PbVGe2 (P3m1)

This crystal was modelled from PbSiGe2 (P3m1; itself made from SiGe by substitution) by replacing Si by V.

Method
GPAW relaxed the cell in PBE, with GPAW's PBE PAW data sets, plane waves to 550 eV, Gaussian smearing of 0.1 eV. That geometry also served for r2SCAN (VASP). A copy was also relaxed with the machine-learned potential PET-OMat-S.

Computing times, on virtual CPUs of a shared server
Method | k-points | One run
PBE (GPAW) | 8×8×2 | 5.4 min on 8 CPUs
r2SCAN (VASP) | 8×8×2 | not given
PET-OMat-S | n/a | under 1 s on 1 CPU
One run is the wall time to compute the 12-atom cell from scratch, at fixed geometry with those k-points, plus any analysis of its bands, orbitals and charges, which differs between methods.

An atom moved by 1.7 Å as the cell relaxed, so its bonds may not be those that it was built with. The cell's proportions changed by 23% as it relaxed. A machine-learned potential finds that this structure, once disturbed, distorts and gains at least 95 meV per atom. The density of states is a broadened average over interpolated bands, and can be 20% or more from the value at the Fermi level itself. The spins were started parallel, and another order may lie lower.

Properties
Property | Method and value
Formation energy (eV/atom) | PET-OMat-S gives 0.240
Spin moment per atom (μB) | r2SCAN gives 0.59
Volume per atom (Å³) | PET-OMat-S gives 23.65
Density of states within 0.4 eV of E_F (states/eV per atom) | r2SCAN gives 0.64

Stability
At 0 K, PET-OMat-S finds a vibration that is very soft or unstable. In PBE it is unstable against its elements.

Structure
Trigonal, P3m1 (No. 156), with a = 4.314 Å, c = 17.639 Å
V 1a (0, 0, 0.1101), 1b (1/3, 2/3, 0.2080), 1c (2/3, 1/3, 0.3005)
Ge 1b (1/3, 2/3, 0.0497), 1c (2/3, 1/3, 0.1514), 1a (0, 0, 0.2644), 1b (1/3, 2/3, 0.5019), 1c (2/3, 1/3, 0.7238), 1a (0, 0, 0.9656)
Pb 1a (0, 0, 0.4333), 1b (1/3, 2/3, 0.6605), 1c (2/3, 1/3, 0.8809)